Computed properties of PSCl (P3m1)

This crystal was modelled from SbSCl (P3m1) by replacing Sb by P.

Method
rev-vdW-DF2: plane-wave DFT (VASP), gave the structure
HSE06+D3(BJ): hybrid DFT (VASP), relaxed for itself
PET-MAD-S 1.6+D3(BJ): machine-learned potential, relaxed for itself

Computing times, on virtual CPUs of a shared Intel Xeon server
Method | k-points | One run
rev-vdW-DF2 (VASP) | 9×9×5 | 20 s on 1 CPU
r2SCAN+D3(BJ) (VASP) | 9×9×5 | 30 s on 1 CPU
MVS (VASP) | 9×9×5 | 38 s on 1 CPU
HSEsol (VASP) | 5×5×3 | 98 s on 1 CPU
HSE06+D3(BJ) (VASP) | 5×5×3 | 2.4 min on 1 CPU
RPA@r2SCAN (VASP) | n/a | 14 min on 8 CPUs
PET-MAD-S 1.6+D3(BJ) | n/a | under 1 s on 1 CPU
One run is the wall time to compute the 3-atom cell from scratch, at fixed geometry with those k-points, plus any analysis of its bands, orbitals and charges, which differs between methods. Semilocal runs correct the energies, forces and stresses of HSE06+D3(BJ) (VASP) for a coarse k-mesh, and a single run's time leaves them out. The RPA's time for a cell covers about twenty starts of its program, on the primitive cell and several k-meshes, which count as one run.

A machine-learned potential finds that this structure, once disturbed, distorts and gains at least 150 meV per atom. The formation energy's elemental references include orthorhombic P and the S8 molecule. HSE06+D3(BJ) (VASP): In tests on layered crystals, this functional made a layer's own lattice about 1% too small, and put the layers about 3% too close. The HSE06+D3(BJ) k-mesh is coarse, which can put its gap about 0.05 eV off.

Properties
Property | rev-vdW-DF2 | HSE06+D3(BJ) | PET-MAD-S 1.6+D3(BJ)
Band gap (eV) | 1.11 | 1.66 | n/a
Formation energy (eV/atom) | −0.316 | −0.193 | −0.266
Volume per atom (Å³) | 20.34 | 19.45 | 20.43
Bulk modulus (GPa) | 34 | n/a | n/a

In rev-vdW-DF2 the gap is indirect; the valence edge is mainly S p, Cl p and P s; the conduction edge is mainly P p.

Stability
At 0 K, rev-vdW-DF2 finds no imaginary vibration at the zone centre, though HSE06+D3(BJ) finds it unstable, with imaginary vibration at the zone centre (down to 28i cm⁻¹). The RPA's numerical error is about 5 meV per atom in a crystal with a clear gap and 15 in one without, or at times three times that, so it doesn't resolve smaller differences. In RPA@r2SCAN (VASP), at the rev-vdW-DF2 geometry and so with some strain energy, this crystal's formation energy from the elements is −0.154 eV/atom.

Structure
data_PSCl
_symmetry_space_group_name_H-M 'P3m1'
_symmetry_Int_Tables_number 156
_cell_length_a 3.469
_cell_length_b 3.469
_cell_length_c 5.857
_cell_angle_alpha 90
_cell_angle_beta 90
_cell_angle_gamma 120
loop_
_atom_site_label
_atom_site_fract_x
_atom_site_fract_y
_atom_site_fract_z
S1 0.3333 0.6667 0.2243
Cl1 0.6667 0.3333 0.7206
P1 0 0 0.0049